Relaxed structures: GaAlNP

In GaAlNP, a fraction x of the Al atoms was replaced by B. Every composition used one cell of 8 atoms with 2 of these sites, and the atoms and the lattice relaxed.

GaAlNP (Pmn21), relaxed in WC (SIESTA):
{"group": "Pmn2_1", "cell": {"a": 3.494, "b": 6.194, "c": 5.696}, "sites": [["Al", "2a", 0, 0.127, 0.9626], ["Ga", "2a", 0, 0.4475, 0.5318], ["N", "2a", 0, 0.4265, 0.8871], ["P", "2a", 0, 0.0997, 0.3685]]}

Ga2AlBN2P2 (Pm), relaxed in PBEsol (VASP):
{"group": "Pm", "cell": {"a": 5.554, "b": 3.324, "c": 5.813, "beta": 90.72}, "sites": [["Al", "1b", 0.4712, 0.5, 0.126], ["B", "1a", 0.9714, 0, 0.8634], ["Ga", "1a", 0.5331, 0, 0.5754], ["Ga", "1b", 0.0324, 0.5, 0.4443], ["N", "1a", 0.8953, 0, 0.6019], ["N", "1b", 0.3949, 0.5, 0.4348], ["P", "1a", 0.3223, 0, 0.9072], ["P", "1b", 0.8793, 0.5, 0.0468]]}

Ga2AlBN2P2 (Pm), relaxed in WC (SIESTA):
{"group": "Pm", "cell": {"a": 5.584, "b": 3.344, "c": 5.839, "beta": 90.7}, "sites": [["Al", "1b", 0.4716, 0.5, 0.125], ["B", "1a", 0.9714, 0, 0.8641], ["Ga", "1a", 0.533, 0, 0.575], ["Ga", "1b", 0.032, 0.5, 0.4446], ["N", "1a", 0.8953, 0, 0.6018], ["N", "1b", 0.3951, 0.5, 0.434], ["P", "1a", 0.3227, 0, 0.9077], ["P", "1b", 0.8789, 0.5, 0.0477]]}

GaBNP (Pmn21), relaxed in r2SCAN (VASP):
{"group": "Pmn2_1", "cell": {"a": 3.196, "b": 5.545, "c": 5.288}, "sites": [["B", "2a", 0, 0.1185, 0.9704], ["Ga", "2a", 0, 0.4353, 0.5311], ["N", "2a", 0, 0.3939, 0.9052], ["P", "2a", 0, 0.0556, 0.3433]]}

GaBNP (Pmn21), relaxed in PBEsol (VASP):
{"group": "Pmn2_1", "cell": {"a": 3.185, "b": 5.533, "c": 5.269}, "sites": [["B", "2a", 0, 0.1194, 0.9698], ["Ga", "2a", 0, 0.4351, 0.5318], ["N", "2a", 0, 0.3942, 0.9058], ["P", "2a", 0, 0.0549, 0.3426]]}

GaBNP (Pmn21), relaxed in WC (SIESTA):
{"group": "Pmn2_1", "cell": {"a": 3.205, "b": 5.554, "c": 5.301}, "sites": [["B", "2a", 0, 0.1195, 0.9697], ["Ga", "2a", 0, 0.4351, 0.5321], ["N", "2a", 0, 0.3948, 0.9057], ["P", "2a", 0, 0.055, 0.3425]]}
